Relaxed structures: Cd5SeTe4

Films of Cd5SeTe4 were cut with (010) or (100) faces. Each has the bulk's composition, and bare surfaces. Indices refer to the conventional cell of the ordered crystal (Imm2). On the cubic axes of the simpler crystal in which Se and Te aren't told apart, (010) is of the type {110} and (100) is of the type {110}. The in-plane lattice was held at the bulk's, and all atoms relaxed.

Cd5SeTe4 (Imm2), relaxed in HSE06:
{"group": "Imm2", "cell": {"a": 4.584, "b": 22.925, "c": 6.468}, "sites": [["Cd", "2a", 0, 0, 0.0244], ["Cd", "4d", 0, 0.2005, 0.9931], ["Cd", "4d", 0, 0.4061, 0.9942], ["Se", "2b", 0, 0.5, 0.7488], ["Te", "4d", 0, 0.0971, 0.7515], ["Te", "4d", 0, 0.3028, 0.7495]]}

The (010) surface of Cd5SeTe4 (Imm2), 11.3 Å film, relaxed in HSE06:
10
Lattice="4.5834 0.0008 0 -0.0011 6.4677 0 0 0 22.0944" pbc="T T F"
Te -0.001 4.918 6.304
Cd 2.291 3.544 6.997
Te 2.291 1.482 8.848
Cd -0.001 6.255 8.795
Cd 2.291 3.276 11.047
Se -0.001 4.751 11.047
Te 2.291 1.482 13.247
Cd -0.001 6.255 13.3
Cd 2.291 3.544 15.097
Te -0.001 4.918 15.79

The (010) surface of Cd5SeTe4 (Imm2), 11.3 Å film, relaxed in PBEsol:
10
Lattice="4.5352 0.0007 0 -0.0012 6.3925 0 0 0 22.0944" pbc="T T F"
Te -0.001 4.874 6.339
Cd 2.267 3.522 7.078
Cd -0.001 6.169 8.819
Te 2.267 1.451 8.878
Cd 2.267 3.235 11.047
Se -0.001 4.688 11.047
Te 2.267 1.451 13.217
Cd -0.001 6.169 13.276
Cd 2.267 3.522 15.016
Te -0.001 4.874 15.755

The (010) surface of Cd5SeTe4 (Imm2), 11.3 Å film, relaxed in r2SCAN:
10
Lattice="4.5807 0.0008 0 -0.0011 6.4571 0 0 0 22.0944" pbc="T T F"
Te -0.001 4.914 6.3
Cd 2.29 3.554 7.027
Cd -0.001 6.235 8.796
Te 2.29 1.473 8.853
Cd 2.29 3.27 11.047
Se -0.001 4.737 11.047
Te 2.29 1.473 13.241
Cd -0.001 6.235 13.298
Cd 2.29 3.554 15.067
Te -0.001 4.914 15.794

The (100) surface of Cd5SeTe4 (Imm2), 9.1 Å film, relaxed in HSE06:
40
Lattice="6.4677 0 0 0 22.9267 0 0 0 19.7976" pbc="T T F"
Te 1.627 4.504 6.188
Te 1.671 9.216 6.181
Te 1.671 13.71 6.181
Te 1.627 18.422 6.188
Se 1.662 0 6.487
Cd 2.878 6.849 7.001
Cd 2.878 16.078 7.001
Cd 2.901 2.204 7.092
Cd 3.04 11.463 7.091
Cd 2.901 20.723 7.092
Cd 0.099 9.273 8.503
Cd 0.099 13.654 8.503
Cd 0.137 4.586 8.564
Cd 0.137 18.34 8.564
Cd 0.258 0 8.701
Te 4.98 6.913 8.825
Se 5.012 11.463 8.807
Te 4.98 16.013 8.825
Te 4.995 2.257 8.915
Te 4.995 20.67 8.915
Te 1.761 9.207 10.882
Te 1.761 13.72 10.882
Se 1.778 0 10.991
Te 1.746 4.55 10.973
Te 1.746 18.377 10.973
Cd 3.492 11.463 11.097
Cd 3.371 6.877 11.234
Cd 3.371 16.05 11.234
Cd 3.333 2.191 11.295
Cd 3.333 20.736 11.295
Cd 6.274 0 12.707
Cd 6.135 9.26 12.706
Cd 6.135 13.667 12.706
Cd 6.112 4.615 12.797
Cd 6.112 18.312 12.797
Se 4.896 11.463 13.31
Te 4.904 2.247 13.617
Te 4.861 6.959 13.609
Te 4.861 15.968 13.609
Te 4.904 20.68 13.617

The (100) surface of Cd5SeTe4 (Imm2), 9.1 Å film, relaxed in PBEsol:
40
Lattice="6.3925 0 0 0 22.6716 0 0 0 19.7976" pbc="T T F"
Te 1.603 4.45 6.207
Te 1.647 9.115 6.201
Te 1.647 13.557 6.201
Te 1.603 18.221 6.207
Se 1.632 0 6.492
Cd 2.823 6.77 7.067
Cd 2.823 15.902 7.067
Cd 2.85 2.178 7.16
Cd 2.986 11.336 7.16
Cd 2.85 20.494 7.16
Cd 0.111 9.17 8.514
Cd 0.111 13.501 8.514
Cd 0.149 4.541 8.573
Cd 0.149 18.131 8.573
Cd 0.269 0 8.707
Te 4.932 6.839 8.848
Se 4.966 11.336 8.834
Te 4.932 15.832 8.848
Te 4.95 2.234 8.939
Te 4.95 20.438 8.939
Te 1.735 4.496 10.95
Te 1.754 9.102 10.859
Te 1.754 13.57 10.859
Te 1.735 18.175 10.95
Se 1.77 0 10.964
Cd 3.465 11.336 11.09
Cd 3.345 6.795 11.225
Cd 3.345 15.876 11.225
Cd 3.307 2.165 11.284
Cd 3.307 20.506 11.284
Cd 6.183 0 12.637
Cd 6.046 9.158 12.637
Cd 6.046 13.514 12.637
Cd 6.02 4.566 12.73
Cd 6.02 18.106 12.73
Se 4.828 11.336 13.306
Te 4.844 2.221 13.597
Te 4.799 6.886 13.591
Te 4.799 15.786 13.591
Te 4.844 20.451 13.597

The (100) surface of Cd5SeTe4 (Imm2), 9.1 Å film, relaxed in r2SCAN:
40
Lattice="6.4571 0 0 0 22.9025 0 0 0 19.7976" pbc="T T F"
Te 1.624 4.498 6.178
Te 1.668 9.208 6.173
Te 1.668 13.695 6.173
Te 1.624 18.405 6.178
Se 1.657 0 6.48
Cd 2.855 6.84 7.03
Cd 2.855 16.062 7.03
Cd 2.88 2.202 7.122
Cd 3.021 11.451 7.122
Cd 2.88 20.7 7.122
Cd 0.108 9.266 8.5
Cd 0.108 13.636 8.5
Cd 0.147 4.584 8.559
Cd 0.147 18.319 8.559
Cd 0.267 0 8.699
Te 4.979 6.908 8.83
Se 5.011 11.451 8.816
Te 4.979 15.994 8.83
Te 4.994 2.255 8.922
Te 4.994 20.648 8.922
Te 1.766 9.196 10.876
Te 1.766 13.706 10.876
Se 1.783 0 10.982
Te 1.75 4.543 10.968
Te 1.75 18.36 10.968
Cd 3.496 11.451 11.099
Cd 3.376 6.868 11.238
Cd 3.376 16.035 11.238
Cd 3.336 2.185 11.298
Cd 3.336 20.718 11.298
Cd 6.25 0 12.676
Cd 6.109 9.249 12.676
Cd 6.109 13.653 12.676
Cd 6.083 4.611 12.767
Cd 6.083 18.291 12.767
Se 4.886 11.451 13.318
Te 4.897 2.244 13.624
Te 4.852 6.953 13.619
Te 4.852 15.949 13.619
Te 4.897 20.659 13.624
